Crystal record: Li2ZnBr4 (P-42m)

Li2ZnBr4 was derived from Li2HgBr4 (P-42m) by replacing Hg by Zn.

How was it computed?
We optimised the atoms and lattice with plane-wave r2SCAN in our DFT code, keeping the symmetry. We then ran the hybrid HSE06 (VASP) on the result. For comparison we relaxed it with PBEsol (VASP) and PBEsol+U+D3(BJ)-ATM (our DFT code; an effective U of 7.5 eV on Zn d (orthogonalised atomic orbitals)).

Computing times, on virtual CPUs of a shared AMD EPYC server
Method | k-points | One run
r2SCAN (our DFT code) | 5×5×5 | 27 s on 1 CPU
PBEsol (VASP) | 5×5×5 | not given
PBEsol+U+D3(BJ)-ATM (our DFT code) | 5×5×5 | 10 s on 1 CPU
HSE06 (VASP) | 3×3×3 | not given
DSH (VASP) | 3×3×3 | not given
One run is the wall time to compute the 7-atom cell from scratch, at fixed geometry with those k-points, plus any analysis of its bands, orbitals and charges, which differs between methods. One run of DSH (VASP) leaves out the run for its permittivity.

The formation energy's elemental references include the Br2 molecule.

Where are the atoms?
The crystal is tetragonal, P-42m (No. 111), with a = 5.876 Å, c = 5.528 Å. Its sites are Li 2e (0, 1/2, 0); Br 4n (0.255, 0.255, 0.738); Zn 1b (1/2, 1/2, 1/2). Li has 4 Br at 2.53 Å; Zn has 4 Br at 2.43 Å.

What is known of its stability?
At 0 K, r2SCAN finds no imaginary vibration at the zone centre.

What does the calculation predict?
Property | r2SCAN | HSE06 | PBEsol | PBEsol+U+D3(BJ)-ATM
Band gap (eV) | 4.28 | 5.00 | 3.58 | 3.58
Formation energy (eV/atom) | −1.540 | n/a | −1.371 | n/a
Volume per atom (Å³) | 27.27 | n/a | 26.62 | 24.97
Mean static permittivity | 5.0 | n/a | 5.3 | 5.1
Bulk modulus (GPa) | n/a | n/a | 14 | 19
Harmonic-mean electron mass (m_e) | 0.372 | n/a | 0.346 | 0.328
Harmonic-mean hole mass (m_e) | 1.30 | n/a | 1.15 | 1.09
Mean electronic permittivity | 2.93 | n/a | 3.17 | 3.32

In r2SCAN the gap is direct; the valence edge is mainly Br p; the conduction edge is mainly Zn s and Li s. The hybrid DSH in the program VASP disagrees on the band gap, giving 6.78 eV.